Relaxed structures: YZnSbO

In YZnSbO, every Y atom was replaced by Al, Lu or Bi. Each began in the structure of YZnSbO, and the atoms and the lattice relaxed within its symmetry.

YZnSbO (P4/nmm), relaxed in PBEsol (VASP):
{"group": "P4/nmm", "origin": 2, "cell": {"a": 4.033, "c": 9.323}, "sites": [["O", "2b", 0.25, 0.75, 0.5], ["Sb", "2c", 0.25, 0.25, 0.1915], ["Y", "2c", 0.25, 0.25, 0.6095], ["Zn", "2a", 0.25, 0.75, 0]]}

AlZnSbO (P4/nmm), unstable to distortion according to a learned potential, relaxed in PBEsol (VASP):
{"group": "P4/nmm", "origin": 2, "cell": {"a": 3.55, "c": 10.276}, "sites": [["Al", "2c", 0.25, 0.25, 0.5784], ["O", "2b", 0.25, 0.75, 0.5], ["Sb", "2c", 0.25, 0.25, 0.2091], ["Zn", "2a", 0.25, 0.75, 0]]}

LuZnSbO (P4/nmm), relaxed in PBEsol (VASP):
{"group": "P4/nmm", "origin": 2, "cell": {"a": 3.981, "c": 9.287}, "sites": [["Lu", "2c", 0.25, 0.25, 0.6077], ["O", "2b", 0.25, 0.75, 0.5], ["Sb", "2c", 0.25, 0.25, 0.1949], ["Zn", "2a", 0.25, 0.75, 0]]}

BiZnSbO (P4/nmm), relaxed in PBEsol (VASP):
{"group": "P4/nmm", "origin": 2, "cell": {"a": 4.051, "c": 9.746}, "sites": [["Bi", "2c", 0.25, 0.25, 0.6238], ["O", "2b", 0.25, 0.75, 0.5], ["Sb", "2c", 0.25, 0.25, 0.1848], ["Zn", "2a", 0.25, 0.75, 0]]}

BiZnSbO (P4/nmm), held on the lattice of YZnSbO, relaxed in r2SCAN (VASP):
{"group": "P4/nmm", "origin": 2, "cell": {"a": 4.07, "c": 9.435}, "sites": [["Bi", "2c", 0.25, 0.25, 0.6254], ["O", "2b", 0.25, 0.75, 0.5], ["Sb", "2c", 0.25, 0.25, 0.1859], ["Zn", "2a", 0.25, 0.75, 0]]}

BiZnSbO (P4/nmm), held on the lattice of YZnSbO, relaxed in PBEsol (VASP):
{"group": "P4/nmm", "origin": 2, "cell": {"a": 4.034, "c": 9.315}, "sites": [["Bi", "2c", 0.25, 0.25, 0.6277], ["O", "2b", 0.25, 0.75, 0.5], ["Sb", "2c", 0.25, 0.25, 0.1896], ["Zn", "2a", 0.25, 0.75, 0]]}
